Crystal record: In4P3Te (Pm-3m)

This crystal was modelled from InTe (Fm-3m) by replacing 75% of the Te by P in an ordered pattern.

How was it computed?
We optimised the atoms and lattice with plane-wave r2SCAN in VASP, keeping the symmetry. We then ran the hybrid HSE06 (VASP) on the result. For comparison we relaxed it with PBEsol (Quantum ESPRESSO) and the machine-learned potential PET-OMAD-S.

Computing times, on virtual CPUs of a shared Intel Xeon server
Method | k-points | One run
r2SCAN (VASP) | 6×6×6 | not given
PBEsol (Quantum ESPRESSO) | 6×6×6 | 2.9 min on 2 CPUs
TM (VASP) | 6×6×6 | not given
SCAN (VASP) | 6×6×6 | not given
HSE06 (VASP) | 6×6×6 | not given
PET-OMAD-S | n/a | under 1 s on 1 CPU
One run is the wall time to compute the 8-atom cell from scratch, at fixed geometry with those k-points, plus any analysis of its bands, orbitals and charges, which differs between methods. HSE06 (VASP) takes its exact exchange from every second k-point along each axis.

A machine-learned potential finds that this structure, once disturbed, distorts and gains at least 204 meV per atom. The formation energy's elemental references include orthorhombic P. HSE06 tends to make a metal's bands too wide and its moments too large, so a GGA is often nearer to measurement. The density of states is a broadened average over interpolated bands, and can be 20% or more from the value at the Fermi level itself.

Where are the atoms?
The crystal is cubic (Pm-3m). Its primitive cell in POSCAR format:
In4P3Te
1.0
-5.6935 0 0
0 0 5.6935
0 5.6935 0
In P Te
4 3 1
Direct
0 0 0
0 0.5 0.5
0.5 0 0.5
0.5 0.5 0
0.5 0.5 0.5
0.5 0 0
0 0.5 0
0 0 0.5

What does the calculation predict?
Method | Formation energy (eV/atom) | Volume per atom (Å³) | Bulk modulus (GPa) | Density of states within 0.4 eV of E_F (states/eV per atom)
r2SCAN | −0.082 | 23.07 | n/a | 0.33
HSE06 | n/a | n/a | n/a | 0.25
PBEsol | −0.016 | 22.50 | 74 | 0.38
PET-OMAD-S | −0.001 | 22.65 | 71 | n/a

It has no band gap in r2SCAN. It has none in HSE06 either.

What is known of its stability?
At 0 K, PBEsol finds a vibration that is very soft or unstable, though PBEsol in the program VASP finds no imaginary vibration at the zone centre.